Ho4NiCd (F-43m)

The starting structure is Materials Project mp-1212299.

VASP relaxed the atoms and the lattice in PBE, with PBE PAW potentials (Ni_pv, Cd, Ho_3), a 520 eV cutoff, Gaussian smearing of 0.1 eV and 4×4×4 k-points along the computed cell's own vectors. The spins are collinear and spin–orbit coupling is left out, so no moment has an orbital part. An atom's moment is the part within a sphere round it, so the atoms' moments needn't add up to the cell's.

Computing times, on virtual CPUs of a shared Intel Xeon server
Method | k-points | Work | Runs | Total CPU time
PBE (VASP) | 4×4×4 | 1 cell of 24 atoms, relaxed | 4 | 11 h
A total includes any relaxation, mostly from another method's geometry, and further runs for band edges, spin states, other properties or references, whose cells and meshes can differ.

The 4f electrons of Ho are frozen in the core, as in Ho³⁺, so no computed moment includes theirs. By Hund's rules the free ion has 10 μB, from spin and orbit together, and a crystal's field can lower that. The PBE formation energy is against the pure elements, each relaxed by the same method, and has no fitted corrections. In a test on known compounds, such values lay typically 0.05 eV per atom from measured enthalpies, and over 0.18 in one case of ten. It doesn't show whether the crystal is stable against other compounds.

Net spin moment of the 24-atom cell, without the 4f electrons of Ho: PBE gives 0.00 μB
Formation energy: PBE gives −0.315 eV/atom
Volume: PBE gives 25.17 Å³ per atom

In PBE the state given has no atom with a moment of 0.1 μB or more, and no gap or one of under 0.1 eV. Its spins started with sizes of 1.5 μB on Ni. The crystal was first relaxed from a start with parallel spins, and two other patterns of signs were then tried at that geometry. Both ended with much the same moments as the first. An order that wasn't tried may lie lower. The relaxation kept the symmetry of the atoms and their starting spins. Any distortions of under 0.02 Å were then averaged out.

The crystal is cubic, F-43m (No. 216), with a = 13.420 Å. These and the sites are of the conventional cell, and the computed one has 24 atoms.

Element | Site | Position | Spin moment in PBE, without the 4f electrons of Ho (μB)
Ni | 16e | 0.1425, 0.1425, 0.6425 | 0.00
Cd | 16e | 0.0813, 0.0813, 0.0813 | 0.00
Ho | 16e | 0.1514, 0.1514, 0.8486 | 0.00
Ho | 24f | 0, 0, 0.3112 | 0.00
Ho | 24g | 0.0640, 1/4, 1/4 | 0.00

The measured lattice constant a is 13.396 Å (Schappacher et al., 2008), while PBE gives 13.420 Å.